Crystal record: Cd2Hg6S5Se3 (P3m1)

Cd2Hg6S5Se3 was modelled from Cd2Zn6S5Se3 (P3m1; itself made from ZnS by substitution) by replacing Zn by Hg.

Structure relaxed by PBEsol in the program VASP. Relaxed separately: the machine-learned potential PET-OMat-S.

Computing times, on virtual CPUs of a shared server
Method | k-points | One run
PBEsol (VASP) | 7×7×1 | not given
MS2 (GPAW) | 7×7×1 | 7.6 min on 8 CPUs
PET-OMat-S | n/a | under 1 s on 1 CPU
One run is the wall time to compute the 16-atom cell from scratch, at fixed geometry with those k-points, plus any analysis of its bands, orbitals and charges, which differs between methods.

The formation energy's elemental references include the S8 molecule.

The crystal is trigonal (P3m1). Its primitive cell in POSCAR format:
Cd2Hg6S5Se3
1.0
0 -3.6538 2.1095
0 3.6538 2.1095
-27.6234 0 0
S Hg Se Cd
5 6 3 2
Direct
0.6667 0.3333 0.9699
0.6667 0.3333 0.3452
0.3333 0.6667 0.8483
0.3333 0.6667 0.4671
0 0 0.0916
0.3333 0.6667 0.7564
0.3333 0.6667 0.1205
0 0 0.9989
0.6667 0.3333 0.8774
0.6667 0.3333 0.2532
0.3333 0.6667 0.3745
0 0 0.5905
0.3333 0.6667 0.2169
0.6667 0.3333 0.7202
0 0 0.4948
0.6667 0.3333 0.6249

At 0 K, PET-OMat-S finds no imaginary vibration in a supercell of 64 atoms.

Formation energy (eV/atom): PBEsol gives −0.274, PET-OMat-S gives −0.259
Volume per atom (Å³): PBEsol gives 26.61, PET-OMat-S gives 28.18
Bulk modulus (GPa): PET-OMat-S gives 46

It has no band gap in PBEsol.